Magnetic moments of CaScMnO4 (P212121)

The starting structure is that of SrTlVO4 (P212121), with V replaced by Mn, Tl replaced by Sc, and Sr replaced by Ca.

Method
VASP relaxed the atoms and the lattice in PBE+U, with PBE PAW potentials (O, Ca_pv, Sc_sv, Mn_pv), a 520 eV cutoff, Gaussian smearing of 0.05 eV, U = 3.9 eV on Mn d and 4×4×2 k-points along the computed cell's own vectors. r2SCAN was run once at that geometry, with no U, from the same starting spins. The spins are collinear and spin–orbit coupling is left out, so no moment has an orbital part. An atom's moment is the part within a sphere round it, so the atoms' moments needn't add up to the cell's. In a test, such moments on V to Ni lay typically 0.2 to 0.4 μB from measured ordered moments. In a test, a search of spin orders like the one below ended with antiparallel spins for three in four known antiferromagnets, and with parallel ones for seven in eight ferromagnets.

Computing times, on virtual CPUs of a shared server
Method | k-points | Work | Runs | Total CPU time
PBE+U (VASP) | 4×4×2 | 1 cell of 28 atoms, relaxed | 9 | 6.6 h
r2SCAN (VASP) | 4×4×2 | 1 cell of 28 atoms, fixed geometry | 1 | 76 min
A total includes any relaxation, mostly from another method's geometry, and further runs for band edges, spin states, other properties or references, whose cells and meshes can differ.

The atoms moved far, or the cell changed much in shape, as it relaxed. So its bonds may not be those of the starting structure. The PBE+U formation energy is against the pure elements, each relaxed by the same method but with no U on Mn. It includes the fitted corrections of Wang et al. (2021) that the Materials Project uses: −0.687 eV for each O and −1.668 eV for each Mn. In a test on known compounds, such values lay typically 0.05 eV per atom from measured enthalpies, and over 0.18 in one case of ten. It doesn't show whether the crystal is stable against other compounds.

Structure
The crystal is orthorhombic (P212121). Its 28-atom cell in fractional coordinates:
a, b, c = 6.692, 5.645, 10.087 Å; α, β, γ = 90°, 90°, 90°
O 0.3073 0.4857 0.1533
O 0.5164 0.0632 0.0213
O 0.7549 0.563 0.6734
O 0.0164 0.4368 0.9787
O 0.2451 0.063 0.8266
O 0.8073 0.0143 0.8467
O 0.1927 0.5143 0.6533
O 0.2549 0.937 0.3266
O 0.4452 0.573 0.8585
O 0.9452 0.927 0.1415
O 0.6927 0.9857 0.3467
O 0.4836 0.5632 0.4787
O 0.7451 0.437 0.1734
O 0.9836 0.9368 0.5213
O 0.0548 0.427 0.3585
O 0.5548 0.073 0.6415
Ca 0.9566 0.2331 0.6777
Ca 0.0434 0.7331 0.8223
Ca 0.5434 0.7669 0.1777
Ca 0.4566 0.2669 0.3223
Sc 0.3105 0.3257 0.9699
Sc 0.8105 0.1743 0.0301
Sc 0.6895 0.8257 0.5301
Sc 0.1895 0.6743 0.4699
Mn 0.4778 0.4644 0.6747
Mn 0.5222 0.9644 0.8253
Mn 0.9778 0.0356 0.3253
Mn 0.0222 0.5356 0.1747

Spin moments in μB, in the same order of atoms:
PBE+U: −0.02 0.02 −0.03 −0.02 0.03 0.02 −0.02 0.03 −0.06 0.06 0.02 −0.02 −0.03 0.02 −0.06 0.06 0.00 0.00 0.00 0.00 0.00 0.00 0.00 0.00 3.85 −3.85 −3.85 3.85
r2SCAN: 0.00 0.00 0.00 0.00 0.00 0.00 0.00 0.00 −0.06 0.06 0.00 0.00 0.00 0.00 −0.06 0.06 0.00 0.00 0.00 0.00 0.00 0.00 0.00 0.00 3.68 −3.68 −3.68 3.68

Results
Property | Method and value
Net spin moment of the 28-atom cell | PBE+U gives 0.00 μB, r2SCAN gives 0.00 μB
Formation energy | PBE+U gives −2.986 eV/atom
Volume | PBE+U gives 13.61 Å³ per atom

In PBE+U the state given has antiparallel spins that cancel, and a gap at the computed k-points. Its spins started with sizes of 5 μB on Mn. The crystal was first relaxed from a start with parallel spins, and two other patterns of signs were then tried at that geometry. The lower lay 20 meV per atom of Mn below the first state, so it was relaxed in its turn and is the one given. The first had parallel spins, with a net moment of 16.00 μB for this cell. An order that wasn't tried may lie lower. The relaxation kept the symmetry of the atoms and their starting spins. Any distortions of under 0.02 Å were then averaged out.